Relaxed structures: MgZnO2

In MgZnO2, a fraction x of the Zn atoms was replaced by Ni. Every composition used one cell of 16 atoms with 4 of these sites, and the atoms and the lattice relaxed.

MgZnO2 (P3m1), relaxed in r2SCAN:
{"group": "P3m1", "cell": {"a": 3.261, "c": 5.128}, "sites": [["Mg", "1b", "1/3", "2/3", 0.0068], ["O", "1b", "1/3", "2/3", 0.6199], ["O", "1c", "2/3", "1/3", 0.1146], ["Zn", "1c", "2/3", "1/3", 0.5007]]}

MgZnO2 (P3m1), relaxed in HISS:
{"group": "P3m1", "cell": {"a": 3.251, "c": 5.112}, "sites": [["Mg", "1c", "2/3", "1/3", 0.9937], ["O", "1a", 0, 0, 0.8847], ["O", "1c", "2/3", "1/3", 0.3807], ["Zn", "1a", 0, 0, 0.4989]]}

MgZnO2 (P3m1), relaxed in HSE06:
{"group": "P3m1", "cell": {"a": 3.266, "c": 5.141}, "sites": [["Mg", "1c", "2/3", "1/3", 0.0063], ["O", "1b", "1/3", "2/3", 0.1145], ["O", "1c", "2/3", "1/3", 0.6204], ["Zn", "1b", "1/3", "2/3", 0.5007]]}

Mg4Zn3NiO8 (P3m1), spin-polarized, relaxed in PBEsol:
{"group": "P3m1", "cell": {"a": 6.545, "c": 5.07}, "sites": [["Mg", "1a", 0, 0, 0.0078], ["Mg", "3d", 0.5005, 0.0009, 0.01], ["Ni", "1c", "2/3", "1/3", 0.5099], ["O", "1a", 0, 0, 0.6158], ["O", "1c", "2/3", "1/3", 0.1195], ["O", "3d", 0.1666, 0.3332, 0.1119], ["O", "3d", 0.5003, 0.0007, 0.6151], ["Zn", "3d", 0.1666, 0.3332, 0.5013]]}

Mg2ZnNiO4 (Pm), spin-polarized, relaxed in r2SCAN:
{"group": "Pm", "cell": {"a": 4.929, "b": 3.39, "c": 5.595, "beta": 90.17}, "sites": [["Mg", "1a", 0.0166, 0, 0.6714], ["Mg", "1b", 0.0142, 0.5, 0.1696], ["Ni", "1b", 0.5132, 0.5, 0.8266], ["O", "1a", 0.1043, 0, 0.33], ["O", "1a", 0.6097, 0, 0.6738], ["O", "1b", 0.1102, 0.5, 0.8298], ["O", "1b", 0.6083, 0.5, 0.17], ["Zn", "1a", 0.5075, 0, 0.3288]]}

Mg2ZnNiO4 (Pm), spin-polarized, relaxed in PBEsol:
{"group": "Pm", "cell": {"a": 4.996, "b": 3.295, "c": 5.645, "beta": 90.01}, "sites": [["Mg", "1a", 0.9856, 0, 0.6701], ["Mg", "1b", 0.9895, 0.5, 0.1666], ["Ni", "1b", 0.4867, 0.5, 0.8259], ["O", "1a", 0.3898, 0, 0.6725], ["O", "1a", 0.8931, 0, 0.3338], ["O", "1b", 0.3893, 0.5, 0.167], ["O", "1b", 0.8838, 0.5, 0.8329], ["Zn", "1a", 0.4981, 0, 0.3311]]}

Mg2ZnNiO4 (Pm), spin-polarized, relaxed in HISS:
{"group": "Pm", "cell": {"a": 4.995, "b": 3.344, "c": 5.589, "beta": 90.11}, "sites": [["Mg", "1a", 0.012, 0, 0.6698], ["Mg", "1b", 0.0108, 0.5, 0.169], ["Ni", "1b", 0.5082, 0.5, 0.8294], ["O", "1a", 0.1096, 0, 0.3309], ["O", "1a", 0.6134, 0, 0.6711], ["O", "1b", 0.1124, 0.5, 0.8308], ["O", "1b", 0.6126, 0.5, 0.1692], ["Zn", "1a", 0.5051, 0, 0.3298]]}

Mg2ZnNiO4 (Pm), spin-polarized, relaxed in HSE06:
{"group": "Pm", "cell": {"a": 5.019, "b": 3.36, "c": 5.605, "beta": 90.13}, "sites": [["Mg", "1a", 0.0122, 0, 0.6702], ["Mg", "1b", 0.0107, 0.5, 0.1689], ["Ni", "1b", 0.5079, 0.5, 0.8289], ["O", "1a", 0.1084, 0, 0.3309], ["O", "1a", 0.6143, 0, 0.6721], ["O", "1b", 0.1127, 0.5, 0.8307], ["O", "1b", 0.6133, 0.5, 0.1686], ["Zn", "1a", 0.5045, 0, 0.3297]]}

Mg4ZnNi3O8 (P-6m2), spin-polarized, relaxed in PBEsol (doubtful):
{"group": "P-6m2", "cell": {"a": 6.915, "c": 4.115}, "sites": [["Mg", "1e", "2/3", "1/3", 0], ["Mg", "3j", 0.1683, 0.3367, 0], ["Ni", "3k", 0.5035, 0.0069, 0.5], ["O", "1a", 0, 0, 0], ["O", "1f", "2/3", "1/3", 0.5], ["O", "3j", 0.5012, 0.0024, 0], ["O", "3k", 0.1706, 0.3412, 0.5], ["Zn", "1b", 0, 0, 0.5]]}

Mg4ZnNi3O8 (P-6m2), spin-polarized, relaxed in HISS:
{"group": "P-6m2", "cell": {"a": 6.962, "c": 4.167}, "sites": [["Mg", "1c", "1/3", "2/3", 0], ["Mg", "3j", 0.3359, 0.168, 0], ["Ni", "3k", 0.0017, 0.5008, 0.5], ["O", "1a", 0, 0, 0], ["O", "1d", "1/3", "2/3", 0.5], ["O", "3j", 0.0018, 0.5009, 0], ["O", "3k", 0.3392, 0.1696, 0.5], ["Zn", "1b", 0, 0, 0.5]]}

Mg4ZnNi3O8 (P-6m2), spin-polarized, relaxed in HSE06:
{"group": "P-6m2", "cell": {"a": 6.988, "c": 4.181}, "sites": [["Mg", "1d", "1/3", "2/3", 0.5], ["Mg", "3k", 0.3365, 0.1683, 0.5], ["Ni", "3j", 0.0023, 0.5012, 0], ["O", "1b", 0, 0, 0.5], ["O", "1c", "1/3", "2/3", 0], ["O", "3j", 0.3403, 0.1702, 0], ["O", "3k", 0.002, 0.501, 0.5], ["Zn", "1a", 0, 0, 0]]}

MgNiO2 (P-6m2), spin-polarized, relaxed in r2SCAN:
{"group": "P-6m2", "cell": {"a": 3.449, "c": 4.191}, "sites": [["Mg", "1c", "1/3", "2/3", 0], ["Ni", "1f", "2/3", "1/3", 0.5], ["O", "1d", "1/3", "2/3", 0.5], ["O", "1e", "2/3", "1/3", 0]]}

MgNiO2 (P-6m2), spin-polarized, relaxed in PBEsol (doubtful):
{"group": "P-6m2", "cell": {"a": 3.434, "c": 4.087}, "sites": [["Mg", "1e", "2/3", "1/3", 0], ["Ni", "1d", "1/3", "2/3", 0.5], ["O", "1c", "1/3", "2/3", 0], ["O", "1f", "2/3", "1/3", 0.5]]}
